Crystal record: Ba2GdBiO6 (Fm-3m)

The starting structure is Materials Project mp-1520731.

Method
VASP relaxed the atoms and the lattice in PBE+U, with PBE PAW potentials (O, Ba_sv_GW, Gd, Bi), a 520 eV cutoff, Gaussian smearing of 0.05 eV, U = 6 eV on Gd f and 5×5×5 k-points along the computed cell's own vectors. The spins are collinear and spin–orbit coupling is left out, so no moment has an orbital part. An atom's moment is the part within a sphere round it, so the atoms' moments needn't add up to the cell's. In a test, a search of spin orders like the one below ended with antiparallel spins for three in four known antiferromagnets, and with parallel ones for seven in eight ferromagnets.

Computing times, on virtual CPUs of a shared Intel Xeon server
Method | k-points | Work | Runs | Total CPU time
PBE+U (VASP) | 5×5×5 | 1 cell of 10 atoms, relaxed | 6 | 9.3 h
A total includes any relaxation, mostly from another method's geometry, and further runs for band edges, spin states, other properties or references, whose cells and meshes can differ.

A machine-learned potential finds that the relaxed structure, once disturbed, distorts and gains about 12 meV per atom or more. The PBE+U formation energy is against the pure elements, each relaxed by the same method. It includes the fitted corrections of Wang et al. (2021) that the Materials Project uses: −0.687 eV for each O. In a test on known compounds, such values lay typically 0.05 eV per atom from measured enthalpies, and over 0.18 in one case of ten. It doesn't show whether the crystal is stable against other compounds.

Structure
The crystal is cubic (Fm-3m). Its 10-atom cell in fractional coordinates:
a, b, c = 6.198, 6.198, 6.198 Å; α, β, γ = 60°, 60°, 60°
O 0.7574 0.2426 0.2426
O 0.2426 0.7574 0.7574
O 0.2426 0.7574 0.2426
O 0.7574 0.2426 0.7574
O 0.2426 0.2426 0.7574
O 0.7574 0.7574 0.2426
Ba 0.25 0.25 0.25
Ba 0.75 0.75 0.75
Gd 0.5 0.5 0.5
Bi 0 0 0

Spin moments in μB, in the same order of atoms:
PBE+U: −0.01 −0.01 −0.01 −0.01 −0.01 −0.01 0.00 0.00 6.83 0.00

Results
Net spin moment of the 10-atom cell: PBE+U gives 7.00 μB
Formation energy: PBE+U gives −2.802 eV/atom
Volume: PBE+U gives 16.83 Å³ per atom

In PBE+U the state given has parallel spins, and a gap at the computed k-points. Its spins started with sizes of 7 μB on Gd. The crystal was first relaxed from a start with parallel spins, and two other patterns of signs were then tried at that geometry. The first state is the one given. The nearest other had antiparallel spins that cancel, and lay within 1 meV per atom of Gd of it, above or below. So small a difference leaves the true order open. The relaxation kept the symmetry of the atoms and their starting spins. Any distortions of under 0.02 Å were then averaged out.